Relaxed structures: Sr2GaTaO6

A uniaxial stress strained Sr2GaTaO6 along [001]. Positive strain is tensile. The atoms and the rest of the lattice relaxed, so that the only stress is the imposed one.

Sr2GaTaO6 (I4/m), -1% uniaxial strain along [001], relaxed in PBEsol (VASP):
{"group": "I4/m", "cell": {"a": 5.568, "c": 7.856}, "sites": [["Ga", "2a", 0, 0, 0], ["O", "4e", 0, 0, 0.2491], ["O", "8h", 0.2178, 0.2814, 0.5], ["Sr", "4d", 0, 0.5, 0.25], ["Ta", "2b", 0, 0, 0.5]]}

Sr2GaTaO6 (I4/m), -1% uniaxial strain along [001], relaxed in PBE (CP2K):
{"group": "I4/m", "cell": {"a": 5.644, "c": 7.925}, "sites": [["Ga", "2a", 0, 0, 0], ["O", "4e", 0, 0, 0.251], ["O", "8h", 0.2237, 0.2712, 0.5], ["Sr", "4d", 0, 0.5, 0.25], ["Ta", "2b", 0, 0, 0.5]]}

Sr2GaTaO6 (I4/m), -2% uniaxial strain along [001], relaxed in PBEsol (VASP):
{"group": "I4/m", "cell": {"a": 5.588, "c": 7.777}, "sites": [["Ga", "2a", 0, 0, 0], ["O", "4e", 0, 0, 0.2479], ["O", "8h", 0.2194, 0.2789, 0.5], ["Sr", "4d", 0, 0.5, 0.25], ["Ta", "2b", 0, 0, 0.5]]}

Sr2GaTaO6 (I4/m), -2% uniaxial strain along [001], relaxed in PBE (CP2K):
{"group": "I4/m", "cell": {"a": 5.663, "c": 7.845}, "sites": [["Ga", "2a", 0, 0, 0], ["O", "4e", 0, 0, 0.2498], ["O", "8h", 0.2251, 0.2689, 0.5], ["Sr", "4d", 0, 0.5, 0.25], ["Ta", "2b", 0, 0, 0.5]]}

Sr2GaTaO6 (I4/m), -3% uniaxial strain along [001], relaxed in PBEsol (VASP):
{"group": "I4/m", "cell": {"a": 5.608, "c": 7.697}, "sites": [["Ga", "2a", 0, 0, 0], ["O", "4e", 0, 0, 0.2468], ["O", "8h", 0.2208, 0.2766, 0.5], ["Sr", "4d", 0, 0.5, 0.25], ["Ta", "2b", 0, 0, 0.5]]}

Sr2GaTaO6 (I4/m), -3% uniaxial strain along [001], relaxed in PBE (CP2K):
{"group": "I4/m", "cell": {"a": 5.683, "c": 7.764}, "sites": [["Ga", "2a", 0, 0, 0], ["O", "4e", 0, 0, 0.2487], ["O", "8h", 0.2279, 0.2653, 0.5], ["Sr", "4d", 0, 0.5, 0.25], ["Ta", "2b", 0, 0, 0.5]]}

Sr2GaTaO6 (I4/m), -3% uniaxial strain along [001], other dimensions held, relaxed in PBEsol (VASP):
{"group": "I4/m", "cell": {"a": 5.549, "c": 7.697}, "sites": [["Ga", "2a", 0, 0, 0], ["O", "4e", 0, 0, 0.2472], ["O", "8h", 0.2192, 0.2801, 0.5], ["Sr", "4d", 0, 0.5, 0.25], ["Ta", "2b", 0, 0, 0.5]]}

Sr2GaTaO6 (I4/m), -3% uniaxial strain along [001], other dimensions held, relaxed in PBE (CP2K):
{"group": "I4/m", "cell": {"a": 5.625, "c": 7.764}, "sites": [["Ga", "2a", 0, 0, 0], ["O", "4e", 0, 0, 0.2492], ["O", "8h", 0.2253, 0.2697, 0.5], ["Sr", "4d", 0, 0.5, 0.25], ["Ta", "2b", 0, 0, 0.5]]}
